Relaxed structures: Zr2InC

A uniaxial stress strained Zr2InC along [0001]. Positive strain is tensile. Indices refer to the conventional cell of the ordered crystal (P63/mmc). The atoms and the rest of the lattice relaxed, so that the only stress is the imposed one.

Zr2InC (P63/mmc), -1% uniaxial strain along [0001], relaxed in r2SCAN (VASP):
{"group": "P6_3/mmc", "cell": {"a": 3.369, "c": 14.899}, "sites": [["C", "2a", 0, 0, 0], ["In", "2d", "1/3", "2/3", 0.75], ["Zr", "4f", "1/3", "2/3", 0.0827]]}

Zr2InC (P63/mmc), -1% uniaxial strain along [0001], relaxed in PBEsol (VASP):
{"group": "P6_3/mmc", "cell": {"a": 3.338, "c": 14.785}, "sites": [["C", "2a", 0, 0, 0], ["In", "2d", "1/3", "2/3", 0.75], ["Zr", "4f", "1/3", "2/3", 0.0828]]}

Zr2InC (P63/mmc), -2% uniaxial strain along [0001], relaxed in r2SCAN (VASP):
{"group": "P6_3/mmc", "cell": {"a": 3.376, "c": 14.749}, "sites": [["C", "2a", 0, 0, 0], ["In", "2d", "1/3", "2/3", 0.75], ["Zr", "4f", "1/3", "2/3", 0.0831]]}

Zr2InC (P63/mmc), -2% uniaxial strain along [0001], relaxed in PBEsol (VASP):
{"group": "P6_3/mmc", "cell": {"a": 3.345, "c": 14.636}, "sites": [["C", "2a", 0, 0, 0], ["In", "2d", "1/3", "2/3", 0.75], ["Zr", "4f", "1/3", "2/3", 0.0832]]}

Zr2InC (P63/mmc), -3% uniaxial strain along [0001], relaxed in r2SCAN (VASP):
{"group": "P6_3/mmc", "cell": {"a": 3.384, "c": 14.598}, "sites": [["C", "2a", 0, 0, 0], ["In", "2d", "1/3", "2/3", 0.75], ["Zr", "4f", "1/3", "2/3", 0.0835]]}

Zr2InC (P63/mmc), -3% uniaxial strain along [0001], relaxed in PBEsol (VASP):
{"group": "P6_3/mmc", "cell": {"a": 3.352, "c": 14.487}, "sites": [["C", "2a", 0, 0, 0], ["In", "2d", "1/3", "2/3", 0.75], ["Zr", "4f", "1/3", "2/3", 0.0836]]}

Zr2InC (P63/mmc), -3% uniaxial strain along [0001], other dimensions held, relaxed in r2SCAN (VASP):
{"group": "P6_3/mmc", "cell": {"a": 3.361, "c": 14.598}, "sites": [["C", "2a", 0, 0, 0], ["In", "2d", "1/3", "2/3", 0.75], ["Zr", "4f", "1/3", "2/3", 0.0838]]}

Zr2InC (P63/mmc), -3% uniaxial strain along [0001], other dimensions held, relaxed in PBEsol (VASP):
{"group": "P6_3/mmc", "cell": {"a": 3.331, "c": 14.487}, "sites": [["C", "2a", 0, 0, 0], ["In", "2d", "1/3", "2/3", 0.75], ["Zr", "4f", "1/3", "2/3", 0.0838]]}
